Relaxed structures: In2Ge2O7

In In2Ge2O7, one Ge atom in 8 was replaced by Sb or Bi. All runs used one cell of 44 atoms, in which the atoms and the lattice relaxed.

Sb substituting for Ge in In2Ge2O7 (Fd-3m), 1 in 8, relaxed in r2SCAN:
44
Lattice="-4.946 0.0354 4.9443 -4.8946 0.0023 -4.8928 0.0378 -9.8358 -0.0331" pbc="T T T"
O -4.881 -7.87 -4.878
Ge -6.077 -1.257 -3.705
O -4.793 -0.117 -2.956
O -2.479 -5.296 -2.484
O -5.356 -2.523 -2.512
O -4.471 -7.498 -2.425
O -7.287 -0.45 -2.448
O -5.046 -4.986 -2.018
In -3.731 -1.282 -1.264
Sb -3.701 -6.158 -1.197
Ge -6.165 -3.657 -1.232
In -6.181 -8.571 -1.129
O -7.324 -2.38 -0.452
O -2.434 -7.455 -0.41
O -4.85 -2.947 -0.081
O -7.771 -9.772 -0.036
O -6.908 -4.865 0.028
O -4.889 0.002 -0.005
O -1.937 -0.042 -0.037
O -4.96 -6.954 0.098
O -2.875 -4.93 0.093
O -2.425 -2.468 0.44
O -7.414 -7.301 0.527
In -8.548 -3.591 1.133
In -3.509 -8.742 1.208
Ge -8.577 -8.613 1.233
In -1.197 -6.182 1.199
Ge -3.692 -3.625 1.238
Ge -6.179 -6.087 1.275
In -6.147 -1.133 1.277
O -4.969 -4.818 1.981
O -7.289 -9.321 2.428
O -4.46 -2.339 2.391
O -2.464 -7.356 2.46
O -2.568 -4.377 2.526
O -7.373 -2.406 2.456
O -5.455 -7.208 2.589
O -4.808 -9.724 2.879
In -3.732 -6.096 3.635
Ge -6.087 -8.586 3.68
In -6.093 -3.573 3.684
Ge -3.661 -1.176 3.658
O -4.938 -4.881 4.915
O -4.903 -1.97 4.861

Sb substituting for Ge in In2Ge2O7 (Fd-3m), 1 in 8, relaxed in PBE:
44
Lattice="-5.0254 0.0421 5.0229 -4.9563 0.003 -4.9539 0.0453 -9.9784 -0.0392" pbc="T T T"
O -4.943 -7.978 -4.929
Ge -6.145 -1.283 -3.758
In -6.161 -6.286 -3.744
O -4.828 -0.147 -2.997
O -5.418 -2.575 -2.554
O -2.527 -5.357 -2.511
O -7.369 -0.446 -2.476
O -4.537 -7.626 -2.439
O -5.143 -5.084 -2.042
In -3.803 -1.321 -1.284
Sb -3.759 -6.248 -1.201
Ge -6.252 -3.712 -1.246
In -6.271 -8.656 -1.094
O -2.47 -7.571 -0.401
O -7.412 -2.399 -0.443
O -4.902 -2.994 -0.099
O -7.861 -9.9 -0.033
O 0.009 -4.989 -0.033
O -7.023 -4.923 0.044
O -4.954 0.004 0.002
O -1.961 -0.049 -0.043
O -5.037 -7.055 0.12
O -2.909 -5.015 0.115
O -2.453 -2.509 0.431
O -7.525 -7.394 0.543
In -8.655 -3.63 1.138
In -3.515 -8.892 1.216
Ge -8.696 -8.736 1.267
Ge -6.279 -6.161 1.313
Ge -3.747 -3.671 1.255
In -6.236 -1.118 1.321
O -5.058 -4.865 2.026
O -4.532 -2.348 2.408
O -7.373 -9.45 2.462
O -2.502 -7.459 2.499
O -7.48 -2.429 2.497
O -2.63 -4.433 2.578
O -5.54 -7.279 2.657
O -4.86 -9.843 2.912
Ge -6.168 -8.699 3.737
In -3.797 -6.165 3.673
In -6.189 -3.618 3.742
Ge -3.706 -1.184 3.705
O -4.973 -2.009 4.92

Bi substituting for Ge in In2Ge2O7 (Fd-3m), 1 in 8, spin-polarized, relaxed in r2SCAN:
44
Lattice="-4.987 0.1181 4.987 -4.8738 0 -4.8738 0.1183 -9.8903 -0.1183" pbc="T T T"
Ge -3.581 -8.656 -3.749
O -4.879 -0.02 -2.889
O -2.341 -9.387 -2.535
O -4.498 -7.503 -2.508
O -5.048 -4.785 -2.43
O -2.478 -2.409 -2.398
O -5.43 -2.322 -2.357
In -6.04 -8.698 -1.312
Ge -1.127 -8.656 -1.295
Bi -3.725 -6.014 -1.151
Ge -6.14 -3.608 -1.23
In -3.741 -1.31 -1.135
O -2.368 -7.503 -0.378
O -7.317 -2.363 -0.268
O -6.629 -5.044 -0.179
O -4.699 -3.117 -0.177
O 0.081 -7.961 -0.083
O -7.737 -9.746 -0.027
O 0.012 -2.027 -0.014
O -1.987 -0.02 0.003
O -5.019 -7.288 0.143
O -4.946 -0.085 0.07
O -2.446 -4.785 0.172
O -7.517 -7.168 0.621
O -2.518 -2.322 0.554
In -1.025 -6.301 1.022
In -3.564 -8.698 1.164
In -8.593 -3.538 1.228
Ge -1.25 -1.191 1.248
Ge -6.127 -6.12 1.251
Ge -3.646 -3.608 1.264
In -6.297 -0.982 1.421
O -4.697 -5.044 1.753
O -2.414 -7.374 2.412
O -7.248 -5.003 2.372
O -4.608 -2.363 2.441
O -2.513 -0.389 2.511
O -5.497 -7.168 2.641
O -2.673 -4.169 2.671
O -4.849 -9.746 2.861
In -3.572 -6.046 3.569
In -6.104 -3.538 3.717
Ge -3.747 -1.133 3.745
O -4.77 -4.836 4.767

Bi substituting for Ge in In2Ge2O7 (Fd-3m), 1 in 8, spin-polarized, relaxed in PBE:
44
Lattice="-5.0686 0.1412 5.0686 -4.938 0 -4.938 0.1414 -10.0313 -0.1414" pbc="T T T"
Ge -3.61 -8.783 -3.822
O -4.946 -0.019 -2.921
O -2.359 -9.526 -2.581
O -4.558 -7.607 -2.574
O -5.09 -4.841 -2.453
O -2.512 -2.437 -2.428
O -5.506 -2.342 -2.377
In -6.113 -8.805 -1.338
Ge -1.118 -8.783 -1.331
Bi -3.737 -6.108 -1.203
Ge -6.223 -3.649 -1.241
In -3.798 -1.322 -1.142
O -2.366 -7.607 -0.382
O -7.43 -2.392 -0.259
O -6.726 -5.107 -0.188
O -4.773 -3.133 -0.167
O -7.823 -9.876 -0.03
O 0.008 -2.071 -0.011
O -2.02 -0.019 0.006
O -5.063 -7.361 0.123
O -2.487 -4.841 0.15
O -5.021 -0.065 0.081
O -7.6 -7.262 0.618
O -2.563 -2.342 0.566
In -1.033 -6.378 1.031
In -3.602 -8.805 1.173
Ge -6.196 -6.192 1.256
In -8.712 -3.566 1.25
Ge -3.699 -3.649 1.283
Ge -1.274 -1.201 1.272
In -6.396 -0.971 1.456
O -4.752 -5.107 1.786
O -2.443 -7.462 2.441
O -7.334 -5.047 2.394
O -4.681 -2.392 2.49
O -2.557 -0.369 2.554
O -5.558 -7.262 2.66
O -2.696 -4.235 2.693
O -4.91 -9.876 2.883
In -3.622 -6.119 3.62
In -6.19 -3.566 3.772
Ge -3.811 -1.139 3.809
O -4.842 -4.892 4.84
O -4.951 -7.925 4.948
